Relaxed structures: Al4As3Sb

One point defect at a time was put into Al4As3Sb: Al vacancy (next to 2 As and 2 Sb); Sb vacancy; H interstitial. The perfect cell has 32 atoms. Its lattice was held, and the atoms relaxed.

Al4As3Sb (I212121), relaxed in r2SCAN:
{"group": "I2_12_12_1", "cell": {"a": 5.804, "b": 5.807, "c": 23.166}, "sites": [["Al", "4a", 0.2421, 0, 0.75], ["Al", "4b", 0.25, 0.0249, 0], ["Al", "8d", 0.235, 0.4934, 0.1299], ["As", "4c", 0, 0.25, 0.0653], ["As", "4c", 0, 0.25, 0.3083], ["As", "4c", 0, 0.25, 0.8117], ["Sb", "4c", 0, 0.25, 0.5646]]}

Al4As3Sb (I212121), relaxed in r2SCAN+D4:
{"group": "I2_12_12_1", "cell": {"a": 5.785, "b": 5.788, "c": 23.087}, "sites": [["Al", "4a", 0.2419, 0.5, 0.25], ["Al", "4b", 0.25, 0.4748, 0], ["Al", "8d", 0.2348, 0.0065, 0.8701], ["As", "4c", 0, 0.25, 0.1883], ["As", "4c", 0, 0.25, 0.6918], ["As", "4c", 0, 0.25, 0.9347], ["Sb", "4c", 0, 0.25, 0.4354]]}

A neutral Al vacancy (next to 2 As and 2 Sb) in Al4As3Sb (I212121), 32-atom cell, relaxed in r2SCAN:
31
Lattice="-5.8043 5.8069 0 -5.8043 -5.8069 0 2.9022 2.9035 11.5829" pbc="T T T"
Al -7.256 0.079 -0.001
Al -4.359 2.728 0
Sb -6.128 4.404 1.178
Sb -5.804 -1.483 1.521
As -8.734 1.391 1.498
As -2.956 1.404 1.504
Al -4.446 5.855 2.874
Al -4.303 0.072 3.027
Al -1.621 2.835 2.958
Al -7.389 2.865 2.971
As -0.053 1.462 4.337
As -2.998 4.383 4.344
As -2.916 -1.443 4.443
As -5.821 1.498 4.399
Al -4.399 -2.921 5.775
Al -7.272 0.009 5.759
Al -1.394 -0.007 5.803
Al -4.345 2.927 5.826
As -5.779 -1.426 7.192
As -8.704 1.466 7.161
As -2.792 1.485 7.214
As -5.753 4.395 7.244
Al -4.19 -0.052 8.587
Al -7.308 2.983 8.575
Al -4.202 5.772 8.644
Al -1.354 2.962 8.688
As -2.872 -1.48 10.072
Sb -5.808 1.414 10.065
As -2.866 4.287 10.089
Sb 0.322 1.515 10.416
Al -1.448 -0.17 11.582

A neutral Al vacancy (next to 2 As and 2 Sb) in Al4As3Sb (I212121), 32-atom cell, relaxed in PBEsol:
31
Lattice="-5.7974 5.7995 0 -5.7974 -5.7995 0 2.8987 2.8997 11.5617" pbc="T T T"
Al -7.249 0.079 -0.001
Al -4.353 2.729 0.04
Sb -6.145 4.447 1.154
As -2.881 1.325 1.432
Sb -5.789 -1.484 1.517
As -8.722 1.407 1.484
Al -1.628 2.81 2.928
Al -4.438 5.851 2.859
Al -4.276 0.082 3.005
Al -7.372 2.881 2.956
As -0.057 1.46 4.322
As -2.998 4.366 4.323
As -2.913 -1.438 4.438
As -5.803 1.504 4.374
Al -7.259 0.006 5.726
Al -4.397 -2.92 5.763
Al -1.389 -0.009 5.799
Al -4.34 2.921 5.83
As -8.69 1.461 7.14
As -5.774 -1.418 7.179
As -2.786 1.478 7.221
As -5.751 4.391 7.253
Al -4.182 -0.07 8.592
Al -7.321 2.984 8.574
Al -4.201 5.783 8.639
Al -1.355 2.969 8.682
As -2.94 -1.547 10.117
Sb -5.814 1.407 10.053
As -2.863 4.297 10.087
Sb 0.344 1.562 10.416
Al -1.448 -0.163 11.526

A neutral Al vacancy (next to 2 As and 2 Sb) in Al4As3Sb (I212121), 32-atom cell, relaxed in r2SCAN+D4:
31
Lattice="-5.7851 5.7878 0 -5.7851 -5.7878 0 2.8925 2.8939 11.5437" pbc="T T T"
Al -7.232 0.079 0
Al -4.343 2.718 0.006
Sb -6.117 4.396 1.167
Sb -5.781 -1.477 1.516
As -8.706 1.388 1.492
As -2.928 1.385 1.484
Al -1.618 2.824 2.944
Al -4.436 5.838 2.86
Al -4.283 0.076 3.015
Al -7.366 2.857 2.961
As -0.055 1.458 4.321
As -2.992 4.368 4.325
As -2.906 -1.437 4.429
As -5.799 1.496 4.381
Al -7.249 0.009 5.733
Al -4.385 -2.912 5.754
Al -1.389 -0.008 5.786
Al -4.33 2.917 5.811
As -8.675 1.461 7.134
As -5.761 -1.42 7.165
As -2.78 1.48 7.196
As -5.735 4.382 7.225
Al -7.289 2.974 8.548
Al -4.177 -0.056 8.561
Al -4.186 5.755 8.615
Al -1.347 2.955 8.662
As -2.878 -1.488 10.05
Sb -5.792 1.409 10.031
As -2.855 4.273 10.058
Sb 0.331 1.519 10.386
Al -1.444 -0.169 11.536

A neutral Sb vacancy in Al4As3Sb (I212121), 32-atom cell, relaxed in r2SCAN:
31
Lattice="-5.8043 5.8069 0 -5.8043 -5.8069 0 2.9022 2.9035 11.5829" pbc="T T T"
Al -7.192 0.072 0.041
Al -4.417 2.831 0.041
Sb -5.593 -1.549 1.351
Sb -6.015 4.452 1.351
As -8.644 1.436 1.49
As -2.965 1.467 1.49
Al -10.153 0.058 2.9
Al -1.456 2.846 2.9
Al -4.288 0.026 3.026
Al -7.321 2.877 3.026
As -2.902 4.355 4.321
As 0 1.452 4.354
As -2.902 -1.452 4.479
As -5.804 1.452 4.451
Al -4.41 -2.914 5.822
Al -7.321 -0.014 5.84
Al -1.394 0.011 5.822
Al -4.288 2.918 5.84
As -5.777 -1.409 7.237
As -5.832 4.313 7.237
As -8.893 1.367 7.287
As -2.716 1.536 7.287
Al -4.207 0.018 8.562
Al -7.401 2.885 8.562
Al -1.259 2.995 8.84
Al -4.545 5.715 8.84
As -2.902 -1.452 10.041
Sb -5.804 1.452 10.094
As -2.902 4.355 10.139
Al -1.121 -0.15 11.284
Al 1.121 3.054 11.284

A neutral Sb vacancy in Al4As3Sb (I212121), 32-atom cell, relaxed in PBEsol:
31
Lattice="-5.7974 5.7995 0 -5.7974 -5.7995 0 2.8987 2.8997 11.5617" pbc="T T T"
Al -7.17 0.062 0.049
Al -4.424 2.837 0.049
Sb -5.551 -1.567 1.326
Sb -6.044 4.467 1.326
As -8.625 1.439 1.483
As -2.97 1.46 1.483
Al -10.152 0.06 2.874
Al -1.442 2.839 2.874
Al -4.287 0.021 3.025
Al -7.307 2.879 3.025
As 0 1.45 4.341
As -2.899 4.35 4.29
As -2.899 -1.45 4.482
As -5.797 1.45 4.457
Al -4.41 -2.912 5.819
Al -7.329 -0.017 5.836
Al -1.388 0.012 5.819
Al -4.266 2.916 5.836
As -5.769 -1.4 7.233
As -5.825 4.3 7.233
As -8.91 1.349 7.289
As -2.685 1.551 7.289
Al -4.189 0.026 8.546
Al -7.406 2.874 8.546
Al -1.219 2.987 8.862
Al -4.578 5.713 8.862
As -2.899 -1.45 10.034
Sb -5.797 1.45 10.079
As -2.899 4.35 10.122
Al -1.064 -0.143 11.215
Al 1.064 3.042 11.215

A neutral Sb vacancy in Al4As3Sb (I212121), 32-atom cell, relaxed in r2SCAN+D4:
31
Lattice="-5.7851 5.7878 0 -5.7851 -5.7878 0 2.8925 2.8939 11.5437" pbc="T T T"
Al -7.164 0.07 0.042
Al -4.406 2.824 0.042
Sb -5.565 -1.549 1.34
Sb -6.005 4.443 1.34
As -8.612 1.433 1.484
As -2.958 1.461 1.484
Al -10.122 0.059 2.885
Al -1.448 2.835 2.885
Al -4.275 0.026 3.019
Al -7.296 2.868 3.019
As 0 1.447 4.338
As -2.893 4.341 4.299
As -5.785 1.447 4.441
As -2.893 -1.447 4.468
Al -4.397 -2.905 5.804
Al -7.302 -0.015 5.823
Al -1.388 0.011 5.804
Al -4.268 2.909 5.823
As -5.758 -1.403 7.214
As -5.812 4.297 7.214
As -8.873 1.358 7.267
As -2.697 1.536 7.267
Al -4.19 0.021 8.531
Al -7.38 2.873 8.531
Al -1.24 2.982 8.824
Al -4.545 5.699 8.824
As -2.893 -1.447 10.008
Sb -5.785 1.447 10.059
As -2.893 4.341 10.103
Al -1.102 -0.147 11.233
Al 1.102 3.041 11.233

A neutral H interstitial in Al4As3Sb (I212121), 32-atom cell, relaxed in r2SCAN:
33
Lattice="-5.8043 5.8069 0 -5.8043 -5.8069 0 2.9022 2.9035 11.5829" pbc="T T T"
Al -4.43 -3.008 0.016
Al -7.28 0.157 0.001
Al -1.513 0.219 0.018
Al -4.367 2.774 0.003
Sb -5.852 -1.416 1.535
As -8.74 1.492 1.478
Sb -5.853 4.384 1.456
As -2.944 1.498 1.551
Al -10.117 0.078 2.971
Al -4.309 0.081 3.037
Al -7.386 2.902 2.983
Al -1.585 2.904 3.045
As -2.929 -1.429 4.434
As -5.864 1.507 4.366
As -0.03 1.476 4.36
As -2.964 4.411 4.439
Al -4.428 -2.875 5.779
Al -1.44 0.026 5.781
Al -7.273 0.054 5.786
Al -4.453 2.958 5.788
As -2.961 1.47 7.094
As -5.828 -1.395 7.17
As -8.753 1.502 7.177
As -5.859 4.395 7.257
Al -1.589 2.997 8.433
Al -4.306 -0.004 8.559
Al -7.391 2.982 8.615
Al -4.266 5.76 8.554
As -2.963 -1.405 10.078
Sb -5.835 1.476 10.086
Sb -0.157 1.59 10.106
As -2.857 4.303 10.072
H -4.392 6.044 10.22

A neutral H interstitial in Al4As3Sb (I212121), 32-atom cell, relaxed in PBEsol:
33
Lattice="-5.7974 5.7995 0 -5.7974 -5.7995 0 2.8987 2.8997 11.5617" pbc="T T T"
Al -4.421 -3 0.012
Al -7.272 0.162 0.002
Al -1.511 0.218 0.013
Al -4.36 2.768 0.003
Sb -5.847 4.378 1.447
Sb -5.842 -1.41 1.53
As -8.731 1.493 1.473
As -2.94 1.492 1.549
Al -10.103 0.076 2.959
Al -4.301 0.08 3.037
Al -7.38 2.902 2.974
Al -1.585 2.903 3.037
As -0.029 1.475 4.343
As -2.923 -1.428 4.432
As -5.859 1.508 4.353
As -2.961 4.409 4.432
Al -4.427 -2.873 5.769
Al -1.43 0.026 5.769
Al -7.262 0.055 5.776
Al -4.453 2.959 5.776
As -2.96 1.468 7.068
As -5.819 -1.39 7.16
As -8.741 1.501 7.161
As -5.854 4.388 7.25
Al -1.595 2.995 8.411
Al -4.296 0.002 8.541
Al -4.275 5.769 8.544
Al -7.385 2.977 8.602
As -2.959 -1.398 10.059
Sb -5.826 1.475 10.069
Sb -0.145 1.581 10.072
As -2.862 4.308 10.052
H -4.378 5.975 10.26

A neutral H interstitial in Al4As3Sb (I212121), 32-atom cell, relaxed in r2SCAN+D4:
33
Lattice="-5.7851 5.7878 0 -5.7851 -5.7878 0 2.8925 2.8939 11.5437" pbc="T T T"
Al -4.415 -2.997 0.014
Al -7.256 0.158 0.001
Al -1.508 0.22 0.016
Al -4.352 2.763 0.003
Sb -5.834 4.369 1.449
Sb -5.833 -1.411 1.531
As -8.711 1.488 1.472
As -2.934 1.492 1.547
Al -10.082 0.078 2.959
Al -4.294 0.081 3.029
Al -7.362 2.893 2.972
Al -1.581 2.894 3.037
As -0.03 1.471 4.344
As -2.918 -1.425 4.42
As -5.845 1.503 4.35
As -2.955 4.398 4.425
Al -4.413 -2.867 5.759
Al -1.433 0.026 5.761
Al -7.249 0.055 5.766
Al -4.44 2.95 5.769
As -5.808 -1.389 7.144
As -2.952 1.465 7.066
As -8.725 1.496 7.153
As -5.84 4.381 7.234
Al -1.585 2.988 8.399
Al -4.291 -0.002 8.529
Al -4.255 5.744 8.53
Al -7.367 2.972 8.585
As -2.953 -1.399 10.042
As -2.846 4.287 10.037
Sb -5.816 1.471 10.052
Sb -0.155 1.585 10.068
H -4.373 6.013 10.199
